Relaxed structures: ScInN2

Hydrostatic pressure was applied to ScInN2. The atoms and the lattice relaxed at each pressure.

ScInN2 (P3m1), relaxed in r2SCAN (VASP):
{"group": "P3m1", "cell": {"a": 3.553, "c": 5.493}, "sites": [["In", "1c", "2/3", "1/3", 0.9976], ["N", "1a", 0, 0, 0.8755], ["N", "1c", "2/3", "1/3", 0.3953], ["Sc", "1a", 0, 0, 0.4917]]}

ScInN2 (P3m1), relaxed in LDA (Quantum ESPRESSO):
{"group": "P3m1", "cell": {"a": 3.503, "c": 5.387}, "sites": [["In", "1c", "2/3", "1/3", 0.9968], ["N", "1a", 0, 0, 0.8756], ["N", "1c", "2/3", "1/3", 0.397], ["Sc", "1a", 0, 0, 0.4906]]}

ScInN2 (P3m1), relaxed in LAK (VASP):
{"group": "P3m1", "cell": {"a": 3.579, "c": 5.578}, "sites": [["In", "1c", "2/3", "1/3", 0.998], ["N", "1a", 0, 0, 0.8745], ["N", "1c", "2/3", "1/3", 0.3938], ["Sc", "1a", 0, 0, 0.4937]]}

ScInN2 (P3m1), at 4 GPa, relaxed in r2SCAN (VASP):
{"group": "P3m1", "cell": {"a": 3.534, "c": 5.4}, "sites": [["In", "1c", "2/3", "1/3", 0.9957], ["N", "1a", 0, 0, 0.8774], ["N", "1c", "2/3", "1/3", 0.3973], ["Sc", "1a", 0, 0, 0.4897]]}

ScInN2 (P3m1), at 4 GPa, relaxed in PBEsol (VASP):
{"group": "P3m1", "cell": {"a": 3.518, "c": 5.362}, "sites": [["In", "1c", "2/3", "1/3", 0.9956], ["N", "1a", 0, 0, 0.8767], ["N", "1c", "2/3", "1/3", 0.3988], ["Sc", "1a", 0, 0, 0.4889]]}

ScInN2 (P3m1), at 4 GPa, relaxed in LDA (Quantum ESPRESSO):
{"group": "P3m1", "cell": {"a": 3.49, "c": 5.283}, "sites": [["In", "1c", "2/3", "1/3", 0.9942], ["N", "1a", 0, 0, 0.8781], ["N", "1c", "2/3", "1/3", 0.3997], ["Sc", "1a", 0, 0, 0.488]]}

ScInN2 (P3m1), at 4 GPa, relaxed in LAK (VASP):
{"group": "P3m1", "cell": {"a": 3.555, "c": 5.495}, "sites": [["In", "1c", "2/3", "1/3", 0.997], ["N", "1a", 0, 0, 0.8758], ["N", "1c", "2/3", "1/3", 0.3951], ["Sc", "1a", 0, 0, 0.4921]]}

ScInN2 (P3m1), at 8 GPa, relaxed in r2SCAN (VASP):
{"group": "P3m1", "cell": {"a": 3.531, "c": 5.258}, "sites": [["In", "1c", "2/3", "1/3", 0.9911], ["N", "1a", 0, 0, 0.8818], ["N", "1c", "2/3", "1/3", 0.4018], ["Sc", "1a", 0, 0, 0.4854]]}

ScInN2 (P3m1), at 8 GPa, relaxed in PBEsol (VASP):
{"group": "P3m1", "cell": {"a": 3.522, "c": 5.192}, "sites": [["In", "1c", "2/3", "1/3", 0.9895], ["N", "1a", 0, 0, 0.8825], ["N", "1c", "2/3", "1/3", 0.4047], ["Sc", "1a", 0, 0, 0.4834]]}

ScInN2 (P3m1), at 8 GPa, relaxed in LAK (VASP):
{"group": "P3m1", "cell": {"a": 3.54, "c": 5.401}, "sites": [["In", "1c", "2/3", "1/3", 0.9953], ["N", "1a", 0, 0, 0.8777], ["N", "1c", "2/3", "1/3", 0.3977], ["Sc", "1a", 0, 0, 0.4894]]}

ScInN2 (started in P3m1), at 12 GPa, relaxed in r2SCAN (VASP):
{"group": "P-6m2", "cell": {"a": 3.665, "c": 4.559}, "sites": [["In", "1f", "2/3", "1/3", 0.5], ["N", "1b", 0, 0, 0.5], ["N", "1e", "2/3", "1/3", 0], ["Sc", "1a", 0, 0, 0]]}

ScInN2 (started in P3m1), at 12 GPa, relaxed in LDA (Quantum ESPRESSO):
{"group": "P-6m2", "cell": {"a": 3.612, "c": 4.496}, "sites": [["In", "1f", "2/3", "1/3", 0.5], ["N", "1b", 0, 0, 0.5], ["N", "1e", "2/3", "1/3", 0], ["Sc", "1a", 0, 0, 0]]}

ScInN2 (started in P3m1), at 12 GPa, relaxed in LAK (VASP):
{"group": "P-6m2", "cell": {"a": 3.698, "c": 4.588}, "sites": [["In", "1f", "2/3", "1/3", 0.5], ["N", "1b", 0, 0, 0.5], ["N", "1e", "2/3", "1/3", 0], ["Sc", "1a", 0, 0, 0]]}
